Relaxed structures: Sr2RuNbO6

Superlattices of Sr2RuNbO6 and Ba2RuNbO6 were built with (111) interfaces. Each has n planes of Sr and then n of Ba, and n was varied. Each stands free: its atoms and lattice relaxed, so the two kinds of layer share one in-plane lattice. The two pure crystals are given unstrained, in the same structure.

Sr2RuNbO6 (Fm-3m), spin-polarized, relaxed in PBEsol (VASP):
{"group": "Fm-3m", "cell": {"a": 7.915}, "sites": [["Nb", "4b", 0, 0, 0.5], ["O", "24e", 0, 0, 0.2511], ["Ru", "4a", 0, 0, 0], ["Sr", "8c", 0.25, 0.25, 0.25]]}

BaSrRuNbO6 (F-43m), 1 + 1 superlattice, spin-polarized, relaxed in PBEsol (VASP):
{"group": "F-43m", "cell": {"a": 7.978}, "sites": [["Ba", "4c", 0.25, 0.25, 0.25], ["Nb", "4b", 0, 0, 0.5], ["O", "24f", 0, 0, 0.2516], ["Ru", "4a", 0, 0, 0], ["Sr", "4d", 0.25, 0.25, 0.75]]}

BaSrRuNbO6 (R-3m), 2 + 2 superlattice, spin-polarized, relaxed in PBEsol (VASP):
{"group": "R-3m", "cell": {"a": 5.643, "c": 27.592}, "sites": [["Ba", "6c", 0, 0, 0.1249], ["Nb", "6c", 0, 0, 0.2512], ["O", "18h", 0.0007, 0.5004, 0.1232], ["O", "18h", 0.0048, 0.5024, 0.3738], ["Ru", "3a", 0, 0, 0], ["Ru", "3b", 0, 0, 0.5], ["Sr", "6c", 0, 0, 0.3749]]}

Ba2RuNbO6 (Fm-3m), spin-polarized, relaxed in r2SCAN (VASP):
{"group": "Fm-3m", "cell": {"a": 8.106}, "sites": [["Ba", "8c", 0.25, 0.25, 0.25], ["Nb", "4b", 0, 0, 0.5], ["O", "24e", 0, 0, 0.2534], ["Ru", "4a", 0, 0, 0]]}

Ba2RuNbO6 (Fm-3m), spin-polarized, relaxed in PBEsol (VASP):
{"group": "Fm-3m", "cell": {"a": 8.037}, "sites": [["Ba", "8c", 0.25, 0.25, 0.25], ["Nb", "4b", 0, 0, 0.5], ["O", "24e", 0, 0, 0.252], ["Ru", "4a", 0, 0, 0]]}
